Crystal record: GeSi11 (P31m)

The starting structure is that of Si (P6_3/mmc), with 1/12 of the Si replaced by Ge in one ordered arrangement.

r2SCAN: meta-GGA DFT (VASP), gave the structure
HSE06: hybrid DFT (VASP), at the r2SCAN geometry
PBEsol: plane-wave DFT (VASP), relaxed for itself
PET-OMAD-S: machine-learned potential, relaxed for itself

Computing times, on virtual CPUs of a shared Intel Xeon server
Method | k-points | One run
r2SCAN (VASP) | 4×4×4 | not given
r2SCAN (GPAW) | 4×4×4 | 8.1 min on 6 CPUs
PBEsol (VASP) | 4×4×4 | not given
revTPSS (VASP) | 4×4×4 | not given
HSE06 (VASP) | 6×6×6 | not given
MN12-SX (VASP) | 3×3×2 | not given
PET-OMAD-S | n/a | under 1 s on 1 CPU
One run is the wall time to compute the 12-atom cell from scratch, at fixed geometry with those k-points, plus any analysis of its bands, orbitals and charges, which differs between methods. HSE06 (VASP) takes its exact exchange from every second k-point along each axis.

Property | Method and value
Band gap (eV) | r2SCAN gives 0.61, HSE06 gives 0.98, PBEsol gives 0.29
Formation energy (eV/atom) | r2SCAN gives 0.016, PBEsol gives 0.012, PET-OMAD-S gives 0.004
Volume per atom (Å³) | r2SCAN gives 20.30, PBEsol gives 20.23, PET-OMAD-S gives 20.22
Bulk modulus (GPa) | PET-OMAD-S gives 83
Harmonic-mean electron mass (m_e) | r2SCAN gives 0.274
Harmonic-mean hole mass (m_e) | r2SCAN gives 0.25

In r2SCAN the gap is indirect; the valence edge is mainly Si p; the conduction edge is mainly Si s and Si p. The tight-binding model GFN1-xTB disagrees on the volume per atom, giving 22.22 Å³. SOGGA11 typically makes a semiconductor's gap 1.0 eV too narrow. SOGGA11 in the program VASP disagrees on the band gap, giving 0.00 eV.

At 0 K, PET-OMAD-S finds no imaginary vibration at the zone centre.

The crystal is trigonal, P31m (No. 157), with a = 6.653 Å, c = 6.355 Å. Its sites are Si 3c (0, 0.3346, 0.937), 2b (1/3, 2/3, 0.437), 3c (0, 0.3384, 0.564), 2b (1/3, 2/3, 0.064), 1a (0, 0, 0.057); Ge 1a (0, 0, 0.436).